Crystal record: ZrNbSi2 (Pmmm)

ZrNbSi2 was modelled from TiTaSi2 (Pmm2; itself made from TiSi by substitution) by replacing Ti by Zr, then replacing Ta by Nb.

Method
GPAW relaxed the cell in PBEsol, with GPAW's PBE PAW data sets, plane waves to 550 eV, Gaussian smearing of 0.1 eV. A copy was also relaxed with the machine-learned potential PET-OMAD-S.

Computing times, on virtual CPUs of a shared server
Method | k-points | One run
PBEsol (GPAW) | 10×10×8 | 2.3 min on 2 CPUs
PET-OMAD-S | n/a | under 1 s on 1 CPU
One run is the wall time to compute the 4-atom cell from scratch, at fixed geometry with those k-points, plus any analysis of its bands, orbitals and charges, which differs between methods.

A machine-learned potential finds that this structure, once disturbed, distorts and gains at least 62 meV per atom. The density of states is a broadened average over interpolated bands, and can be 20% or more from the value at the Fermi level itself. The Fermi velocity is from interpolated bands, which at times puts it 10 to 20% too low.

Structure
The crystal is orthorhombic (Pmmm). Its primitive cell in POSCAR format:
ZrNbSi2
1.0
3.705 0 0
0 3.8089 0
0 0 4.6575
Si Zr Nb
2 1 1
Direct
0 0.5 0.5508
0.5 0.5 0.0508
0.5 0 0.5508
0 0 0.0508

Properties
Property | PBEsol | PET-OMAD-S
Formation energy (eV/atom) | −0.501 | −0.504
Volume per atom (Å³) | 16.43 | 16.45
Bulk modulus (GPa) | n/a | 150
Density of states at E_F (states/eV per atom) | 0.57 | n/a
Mean Fermi velocity (10⁵ m/s) | 5.2 | n/a

It has no band gap in PBEsol, and the states at the Fermi level are mainly Nb d and Zr d.

Stability
At 0 K, PET-OMAD-S finds it unstable, with imaginary vibration at the zone centre (down to 87i cm⁻¹).